Relaxed structures: WOs2Al

In WOs2Al, one Al atom in 8 was replaced by Si, Ge or Pb. All runs used one cell of 32 atoms, in which the atoms and the lattice relaxed.

Si substituting for Al in WOs2Al (Fm-3m), 1 in 8, relaxed in PBE (Quantum ESPRESSO):
{"group": "Fm-3m", "cell": {"a": 12.32}, "sites": [["Al", "4b", 0, 0, 0.5], ["Al", "24d", 0, 0.25, 0.25], ["Os", "32f", 0.1211, 0.1211, 0.1211], ["Os", "32f", 0.1267, 0.1267, 0.3733], ["Si", "4a", 0, 0, 0], ["W", "8c", 0.25, 0.25, 0.25], ["W", "24e", 0, 0, 0.2578]]}

Ge substituting for Al in WOs2Al (Fm-3m), 1 in 8, relaxed in PBE (Quantum ESPRESSO):
{"group": "Fm-3m", "cell": {"a": 12.339}, "sites": [["Al", "4b", 0, 0, 0.5], ["Al", "24d", 0, 0.25, 0.25], ["Ge", "4a", 0, 0, 0], ["Os", "32f", 0.1232, 0.1232, 0.1232], ["Os", "32f", 0.1263, 0.1263, 0.3737], ["W", "8c", 0.25, 0.25, 0.25], ["W", "24e", 0, 0, 0.2581]]}

Pb substituting for Al in WOs2Al (Fm-3m), 1 in 8, relaxed in PBE (Quantum ESPRESSO):
{"group": "Fm-3m", "cell": {"a": 12.417}, "sites": [["Al", "4b", 0, 0, 0.5], ["Al", "24d", 0, 0.25, 0.25], ["Os", "32f", 0.1252, 0.1252, 0.3748], ["Os", "32f", 0.1284, 0.1284, 0.1284], ["Pb", "4a", 0, 0, 0], ["W", "8c", 0.25, 0.25, 0.25], ["W", "24e", 0, 0, 0.2592]]}
